Relaxed structures: TiGeSb

In TiGeSb, every Ti atom was replaced by Zr or Nb. Each began in the structure of TiGeSb, and the atoms and the lattice relaxed within its symmetry.

TiGeSb (P4/nmm), relaxed in PBEsol (our DFT code):
{"group": "P4/nmm", "origin": 2, "cell": {"a": 3.675, "c": 8.146}, "sites": [["Ge", "2a", 0.25, 0.75, 0], ["Sb", "2c", 0.25, 0.25, 0.3836], ["Ti", "2c", 0.25, 0.25, 0.7524]]}

TiGeSb (P4/nmm), relaxed in r2SCAN (our DFT code):
{"group": "P4/nmm", "origin": 2, "cell": {"a": 3.701, "c": 8.238}, "sites": [["Ge", "2a", 0.25, 0.75, 0], ["Sb", "2c", 0.25, 0.25, 0.384], ["Ti", "2c", 0.25, 0.25, 0.7529]]}

TiGeSb (P4/nmm), relaxed in rev-vdW-DF2 (CP2K):
{"group": "P4/nmm", "origin": 2, "cell": {"a": 3.757, "c": 8.282}, "sites": [["Ge", "2a", 0.25, 0.75, 0], ["Sb", "2c", 0.25, 0.25, 0.3802], ["Ti", "2c", 0.25, 0.25, 0.7526]]}

ZrGeSb (P4/nmm), relaxed in PBEsol (our DFT code):
{"group": "P4/nmm", "origin": 2, "cell": {"a": 3.788, "c": 8.597}, "sites": [["Ge", "2a", 0.25, 0.75, 0], ["Sb", "2c", 0.25, 0.25, 0.3892], ["Zr", "2c", 0.25, 0.25, 0.7503]]}

ZrGeSb (P4/nmm), relaxed in rev-vdW-DF2 (CP2K):
{"group": "P4/nmm", "origin": 2, "cell": {"a": 3.879, "c": 8.709}, "sites": [["Ge", "2a", 0.25, 0.75, 0], ["Sb", "2c", 0.25, 0.25, 0.3846], ["Zr", "2c", 0.25, 0.25, 0.75]]}

NbGeSb (P4/nmm), relaxed in PBEsol (our DFT code):
{"group": "P4/nmm", "origin": 2, "cell": {"a": 3.698, "c": 8.194}, "sites": [["Ge", "2a", 0.25, 0.75, 0], ["Nb", "2c", 0.25, 0.25, 0.7546], ["Sb", "2c", 0.25, 0.25, 0.3866]]}

NbGeSb (P4/nmm), relaxed in r2SCAN (our DFT code):
{"group": "P4/nmm", "origin": 2, "cell": {"a": 3.731, "c": 8.243}, "sites": [["Ge", "2a", 0.25, 0.75, 0], ["Nb", "2c", 0.25, 0.25, 0.7547], ["Sb", "2c", 0.25, 0.25, 0.3868]]}

NbGeSb (P4/nmm), relaxed in rev-vdW-DF2 (CP2K):
{"group": "P4/nmm", "origin": 2, "cell": {"a": 3.782, "c": 8.32}, "sites": [["Ge", "2a", 0.25, 0.75, 0], ["Nb", "2c", 0.25, 0.25, 0.7549], ["Sb", "2c", 0.25, 0.25, 0.384]]}

ZrGeSb (P4/nmm), held on the lattice of TiGeSb, relaxed in PBEsol (our DFT code):
{"group": "P4/nmm", "origin": 2, "cell": {"a": 3.675, "c": 8.146}, "sites": [["Ge", "2a", 0.25, 0.75, 0], ["Sb", "2c", 0.25, 0.25, 0.3884], ["Zr", "2c", 0.25, 0.25, 0.7494]]}

ZrGeSb (P4/nmm), held on the lattice of TiGeSb, relaxed in r2SCAN (our DFT code):
{"group": "P4/nmm", "origin": 2, "cell": {"a": 3.701, "c": 8.238}, "sites": [["Ge", "2a", 0.25, 0.75, 0], ["Sb", "2c", 0.25, 0.25, 0.3893], ["Zr", "2c", 0.25, 0.25, 0.7498]]}

ZrGeSb (P4/nmm), held on the lattice of TiGeSb, relaxed in rev-vdW-DF2 (CP2K):
{"group": "P4/nmm", "origin": 2, "cell": {"a": 3.757, "c": 8.282}, "sites": [["Ge", "2a", 0.25, 0.75, 0], ["Sb", "2c", 0.25, 0.25, 0.3855], ["Zr", "2c", 0.25, 0.25, 0.7492]]}
